Relaxed structures: Mg2Sc2MnS6

The outermost plane of S on both faces of a (110) film of Mg2Sc2MnS6 was replaced by O, Se or Te. The film has 22 atoms in its cell. They relaxed, at the in-plane lattice that an earlier step gave it.

A (110) film of Mg2Sc2MnS6, about 10 Å thick (on the ordered crystal's own axes), spin-polarized, relaxed in PBEsol:
22
Lattice="6.3261 0 0 -1.0205 6.2538 0 0 0 22.5673" pbc="T T F"
S 0.038 4.121 6.29
Sc 0.933 6.219 7.134
S 3.128 2.174 7.313
Mg 4.413 4.333 7.81
Mn 1.043 3.054 8.189
S -0.01 0.566 8.317
S 2.185 5.194 8.957
Mg 4.181 1.308 9.505
S 5.536 3.515 9.886
Sc 0.078 5.849 10.5
S 2.198 1.803 10.957
S 5.351 0.371 11.61
Sc 0.125 2.579 12.067
S 0.993 4.914 12.681
Mg 3.369 0.866 13.063
S 4.343 3.235 13.61
S 1.233 1.608 14.251
Mn -0.84 5.374 14.379
Mg 2.116 4.095 14.757
S 4.422 0 15.254
Sc 5.596 2.209 15.433
S 0.165 4.308 16.277

A (110) film of Mg2Sc2MnS6, about 10 Å thick (on the ordered crystal's own axes), spin-polarized, relaxed in r2SCAN:
22
Lattice="6.3261 0 0 -1.0205 6.2538 0 0 0 22.5673" pbc="T T F"
S 0.013 4.107 6.219
Sc 0.94 6.192 7.06
S 3.163 2.14 7.252
Mg 4.408 4.305 7.763
Mn 1.041 3.004 8.164
S -0.005 0.537 8.278
S 2.196 5.192 8.911
Mg 4.188 1.289 9.48
S 5.495 3.515 9.884
Sc 0.079 5.843 10.486
S 2.203 1.802 10.943
S 5.346 0.372 11.625
Sc 0.124 2.585 12.081
S 1.034 4.913 12.684
Mg 3.361 0.885 13.087
S 4.333 3.236 13.657
S 1.229 1.638 14.289
Mn -0.838 5.424 14.403
Mg 2.121 4.123 14.804
S 4.387 0.035 15.316
Sc 5.589 2.236 15.508
S 0.19 4.321 16.348

A (110) film of Mg2Sc2MnS6, about 10 Å thick (on the ordered crystal's own axes), with O for the outermost S, spin-polarized, relaxed in PBEsol:
22
Lattice="6.3261 0 0 -1.0205 6.2538 0 0 0 22.9878" pbc="T T F"
O 0.038 4.305 7.128
Sc 0.883 6.005 7.375
S 3.106 2.168 7.466
Mg 4.544 4.26 7.994
Mn 1.04 3.045 8.407
S -0.02 0.6 8.486
S 2.227 5.176 9.215
Mg 4.159 1.3 9.688
S 5.517 3.511 10.131
Sc 0.074 5.854 10.711
S 2.196 1.8 11.165
S 5.354 0.374 11.822
Sc 0.129 2.574 12.277
S 1.012 4.917 12.857
Mg 3.39 0.875 13.3
S 4.302 3.252 13.773
S 1.243 1.574 14.502
Mn -0.837 5.383 14.581
Mg 1.985 4.169 14.994
S 4.444 0.007 15.522
Sc 5.646 2.423 15.613
O 0.165 4.123 15.86

A (110) film of Mg2Sc2MnS6, about 10 Å thick (on the ordered crystal's own axes), with O for the outermost S, spin-polarized, relaxed in r2SCAN:
22
Lattice="6.3261 0 0 -1.0205 6.2538 0 0 0 22.9878" pbc="T T F"
O 0.032 4.283 7.084
Sc 0.887 5.98 7.31
S 3.146 2.141 7.392
Mg 4.552 4.23 7.95
S -0.022 0.57 8.446
Mn 1.053 2.998 8.383
S 2.233 5.179 9.172
Mg 4.168 1.284 9.666
S 5.479 3.51 10.127
Sc 0.075 5.846 10.699
S 2.199 1.8 11.147
S 5.351 0.375 11.841
Sc 0.128 2.582 12.289
S 1.05 4.918 12.861
Mg 3.382 0.891 13.322
S 4.296 3.249 13.816
S 1.246 1.604 14.542
Mn -0.85 5.43 14.605
Mg 1.977 4.198 15.037
S 4.404 0.034 15.596
Sc 5.642 2.449 15.678
O 0.171 4.145 15.903

A (110) film of Mg2Sc2MnS6, about 10 Å thick (on the ordered crystal's own axes), with Se for the outermost S, spin-polarized, relaxed in PBEsol:
22
Lattice="6.3261 0 0 -1.0205 6.2538 0 0 0 22.9878" pbc="T T F"
Se 0.039 4.067 6.339
Sc 0.941 6.245 7.336
S 3.136 2.172 7.54
Mg 4.394 4.341 8.023
Mn 1.052 3.036 8.432
S -0.007 0.556 8.532
S 2.176 5.193 9.161
Mg 4.187 1.302 9.721
S 5.532 3.514 10.096
Sc 0.08 5.847 10.708
S 2.196 1.807 11.162
S 5.353 0.367 11.826
Sc 0.123 2.581 12.28
S 0.997 4.914 12.892
Mg 3.363 0.872 13.267
S 4.353 3.235 13.827
S 1.23 1.619 14.456
Mn -0.849 5.392 14.556
Mg 2.135 4.087 14.964
S 4.414 0.002 15.448
Sc 5.588 2.183 15.652
Se 0.164 4.361 16.649

A (110) film of Mg2Sc2MnS6, about 10 Å thick (on the ordered crystal's own axes), with Se for the outermost S, spin-polarized, relaxed in r2SCAN:
22
Lattice="6.3261 0 0 -1.0205 6.2538 0 0 0 22.9878" pbc="T T F"
Se 0.013 4.061 6.263
Sc 0.949 6.221 7.26
S 3.17 2.14 7.481
Mg 4.388 4.315 7.976
Mn 1.047 2.992 8.4
S -0.001 0.527 8.494
S 2.186 5.192 9.114
Mg 4.193 1.285 9.696
S 5.494 3.515 10.091
Sc 0.081 5.842 10.694
S 2.202 1.806 11.15
S 5.347 0.369 11.837
Sc 0.121 2.586 12.294
S 1.035 4.913 12.896
Mg 3.356 0.889 13.292
S 4.343 3.236 13.874
S 1.224 1.647 14.494
Mn -0.844 5.436 14.588
Mg 2.141 4.113 15.011
S 4.379 0.034 15.506
Sc 5.58 2.207 15.728
Se 0.19 4.368 16.725

A (110) film of Mg2Sc2MnS6, about 10 Å thick (on the ordered crystal's own axes), with Te for the outermost S, spin-polarized, relaxed in PBEsol:
22
Lattice="6.3261 0 0 -1.0205 6.2538 0 0 0 22.9878" pbc="T T F"
Te 0.042 3.982 6.078
Sc 1.973 0.04 7.319
S 3.15 2.177 7.572
Mg 4.367 4.36 8.03
S -0.003 0.543 8.536
Mn 1.057 3.024 8.456
S 2.158 5.197 9.145
Mg 4.196 1.297 9.733
S 5.532 3.513 10.091
Sc 0.082 5.844 10.703
S 2.194 1.811 11.156
S 5.356 0.363 11.831
Sc 0.121 2.584 12.285
S 0.997 4.915 12.896
Mg 3.353 0.877 13.255
S 4.371 3.231 13.843
S 1.227 1.632 14.452
Mn -0.855 5.404 14.532
Mg 2.162 4.068 14.958
S 3.379 6.251 15.416
Sc 5.576 2.135 15.669
Te 0.161 4.446 16.909

A (110) film of Mg2Sc2MnS6, about 10 Å thick (on the ordered crystal's own axes), with Te for the outermost S, spin-polarized, relaxed in r2SCAN:
22
Lattice="6.3261 0 0 -1.0205 6.2538 0 0 0 22.9878" pbc="T T F"
Te 0.011 3.991 5.981
Sc 1.983 0.019 7.241
S 3.182 2.148 7.517
Mg 4.361 4.339 7.982
Mn 1.045 2.99 8.411
S 0.003 0.515 8.497
S 2.169 5.197 9.098
Mg 4.201 1.283 9.707
S 5.497 3.515 10.084
Sc 0.084 5.841 10.689
S 2.201 1.809 11.15
S 5.348 0.366 11.838
Sc 0.119 2.587 12.299
S 1.032 4.913 12.903
Mg 3.348 0.891 13.281
S 4.36 3.231 13.889
S 1.22 1.66 14.49
Mn -0.842 5.438 14.577
Mg 2.168 4.089 15.006
S 4.367 0.026 15.471
Sc 5.567 2.156 15.747
Te 0.192 4.437 17.007
